Relaxed structures: Hf2MnIn

In Hf2MnIn, every Hf atom was replaced by Zr, Rh or Ta. Each began in the structure of Hf2MnIn, and the atoms and the lattice relaxed within its symmetry.

Hf2MnIn (P4/mmm), relaxed in PBEsol (VASP):
{"group": "P4/mmm", "cell": {"a": 3.131, "c": 7.406}, "sites": [["Hf", "2g", 0, 0, 0.2031], ["In", "1d", 0.5, 0.5, 0.5], ["Mn", "1c", 0.5, 0.5, 0]]}

Hf2MnIn (P4/mmm), relaxed in vdW-DF2 (VASP):
{"group": "P4/mmm", "cell": {"a": 3.229, "c": 7.747}, "sites": [["Hf", "2g", 0, 0, 0.1999], ["In", "1d", 0.5, 0.5, 0.5], ["Mn", "1c", 0.5, 0.5, 0]]}

Hf2MnIn (P4/mmm), relaxed in AM05 (SIESTA):
{"group": "P4/mmm", "cell": {"a": 3.14, "c": 7.408}, "sites": [["Hf", "2g", 0, 0, 0.2036], ["In", "1d", 0.5, 0.5, 0.5], ["Mn", "1c", 0.5, 0.5, 0]]}

Zr2MnIn (P4/mmm), relaxed in PBEsol (VASP):
{"group": "P4/mmm", "cell": {"a": 3.173, "c": 7.393}, "sites": [["In", "1d", 0.5, 0.5, 0.5], ["Mn", "1c", 0.5, 0.5, 0], ["Zr", "2g", 0, 0, 0.2059]]}

Zr2MnIn (P4/mmm), relaxed in vdW-DF2 (VASP):
{"group": "P4/mmm", "cell": {"a": 3.276, "c": 7.715}, "sites": [["In", "1d", 0.5, 0.5, 0.5], ["Mn", "1c", 0.5, 0.5, 0], ["Zr", "2g", 0, 0, 0.203]]}

Rh2MnIn (P4/mmm), spin-polarized, relaxed in r2SCAN (VASP):
{"group": "P4/mmm", "cell": {"a": 3.134, "c": 6.237}, "sites": [["In", "1d", 0.5, 0.5, 0.5], ["Mn", "1c", 0.5, 0.5, 0], ["Rh", "2g", 0, 0, 0.2383]]}

Rh2MnIn (P4/mmm), spin-polarized, relaxed in PBEsol (VASP):
{"group": "P4/mmm", "cell": {"a": 3.091, "c": 6.199}, "sites": [["In", "1d", 0.5, 0.5, 0.5], ["Mn", "1c", 0.5, 0.5, 0], ["Rh", "2g", 0, 0, 0.2317]]}

Rh2MnIn (P4/mmm), spin-polarized, relaxed in vdW-DF2 (VASP):
{"group": "P4/mmm", "cell": {"a": 3.223, "c": 6.473}, "sites": [["In", "1d", 0.5, 0.5, 0.5], ["Mn", "1c", 0.5, 0.5, 0], ["Rh", "2g", 0, 0, 0.2318]]}

Ta2MnIn (P4/mmm), relaxed in vdW-DF2 (VASP):
{"group": "P4/mmm", "cell": {"a": 3.028, "c": 8.036}, "sites": [["In", "1d", 0.5, 0.5, 0.5], ["Mn", "1c", 0.5, 0.5, 0], ["Ta", "2g", 0, 0, 0.1983]]}

Ta2MnIn (P4/mmm), relaxed in AM05 (SIESTA):
{"group": "P4/mmm", "cell": {"a": 2.935, "c": 7.742}, "sites": [["In", "1d", 0.5, 0.5, 0.5], ["Mn", "1c", 0.5, 0.5, 0], ["Ta", "2g", 0, 0, 0.2006]]}

Ta2MnIn (P4/mmm), held on the lattice of Hf2MnIn, relaxed in r2SCAN (VASP):
{"group": "P4/mmm", "cell": {"a": 3.21, "c": 7.157}, "sites": [["In", "1d", 0.5, 0.5, 0.5], ["Mn", "1c", 0.5, 0.5, 0], ["Ta", "2g", 0, 0, 0.2009]]}

Ta2MnIn (P4/mmm), held on the lattice of Hf2MnIn, relaxed in PBEsol (VASP):
{"group": "P4/mmm", "cell": {"a": 3.131, "c": 7.406}, "sites": [["In", "1d", 0.5, 0.5, 0.5], ["Mn", "1c", 0.5, 0.5, 0], ["Ta", "2g", 0, 0, 0.201]]}

Ta2MnIn (P4/mmm), held on the lattice of Hf2MnIn, relaxed in vdW-DF2 (VASP):
{"group": "P4/mmm", "cell": {"a": 3.229, "c": 7.748}, "sites": [["In", "1d", 0.5, 0.5, 0.5], ["Mn", "1c", 0.5, 0.5, 0], ["Ta", "2g", 0, 0, 0.1962]]}
